Relaxed structures: SrPbGe2O6

In SrPbGe2O6, every Sr atom was replaced by Ca or Ba. Each began in the structure of SrPbGe2O6, and the atoms and the lattice relaxed within its symmetry.

SrPbGe2O6 (Fm-3m), relaxed in r2SCAN (VASP):
{"group": "Fm-3m", "cell": {"a": 7.656}, "sites": [["Ge", "8c", 0.25, 0.25, 0.25], ["O", "24d", 0, 0.25, 0.25], ["Pb", "4a", 0, 0, 0], ["Sr", "4b", 0, 0, 0.5]]}

SrPbGe2O6 (Fm-3m), relaxed in WC (GPAW):
{"group": "Fm-3m", "cell": {"a": 7.662}, "sites": [["Ge", "8c", 0.25, 0.25, 0.25], ["O", "24d", 0, 0.25, 0.25], ["Pb", "4a", 0, 0, 0], ["Sr", "4b", 0, 0, 0.5]]}

CaPbGe2O6 (Fm-3m), unstable to distortion according to a learned potential, relaxed in PBEsol (Quantum ESPRESSO):
{"group": "Fm-3m", "cell": {"a": 7.588}, "sites": [["Ca", "4b", 0, 0, 0.5], ["Ge", "8c", 0.25, 0.25, 0.25], ["O", "24d", 0, 0.25, 0.25], ["Pb", "4a", 0, 0, 0]]}

CaPbGe2O6 (Fm-3m), unstable to distortion according to a learned potential, relaxed in HSE06 (VASP):
{"group": "Fm-3m", "cell": {"a": 7.573}, "sites": [["Ca", "4b", 0, 0, 0.5], ["Ge", "8c", 0.25, 0.25, 0.25], ["O", "24d", 0, 0.25, 0.25], ["Pb", "4a", 0, 0, 0]]}

BaPbGe2O6 (Fm-3m), relaxed in PBEsol (Quantum ESPRESSO):
{"group": "Fm-3m", "cell": {"a": 7.762}, "sites": [["Ba", "4b", 0, 0, 0.5], ["Ge", "8c", 0.25, 0.25, 0.25], ["O", "24d", 0, 0.25, 0.25], ["Pb", "4a", 0, 0, 0]]}

BaPbGe2O6 (Fm-3m), relaxed in WC (GPAW):
{"group": "Fm-3m", "cell": {"a": 7.769}, "sites": [["Ba", "4b", 0, 0, 0.5], ["Ge", "8c", 0.25, 0.25, 0.25], ["O", "24d", 0, 0.25, 0.25], ["Pb", "4a", 0, 0, 0]]}

BaPbGe2O6 (Fm-3m), relaxed in HSE06 (VASP):
{"group": "Fm-3m", "cell": {"a": 7.737}, "sites": [["Ba", "4b", 0, 0, 0.5], ["Ge", "8c", 0.25, 0.25, 0.25], ["O", "24d", 0, 0.25, 0.25], ["Pb", "4a", 0, 0, 0]]}

BaPbGe2O6 (Fm-3m), held on the lattice of SrPbGe2O6, relaxed in r2SCAN (VASP):
{"group": "Fm-3m", "cell": {"a": 7.655}, "sites": [["Ba", "4b", 0, 0, 0.5], ["Ge", "8c", 0.25, 0.25, 0.25], ["O", "24d", 0, 0.25, 0.25], ["Pb", "4a", 0, 0, 0]]}

BaPbGe2O6 (Fm-3m), held on the lattice of SrPbGe2O6, relaxed in PBEsol (Quantum ESPRESSO):
{"group": "Fm-3m", "cell": {"a": 7.649}, "sites": [["Ba", "4b", 0, 0, 0.5], ["Ge", "8c", 0.25, 0.25, 0.25], ["O", "24d", 0, 0.25, 0.25], ["Pb", "4a", 0, 0, 0]]}

BaPbGe2O6 (Fm-3m), held on the lattice of SrPbGe2O6, relaxed in HSE06 (VASP):
{"group": "Fm-3m", "cell": {"a": 7.635}, "sites": [["Ba", "4b", 0, 0, 0.5], ["Ge", "8c", 0.25, 0.25, 0.25], ["O", "24d", 0, 0.25, 0.25], ["Pb", "4a", 0, 0, 0]]}
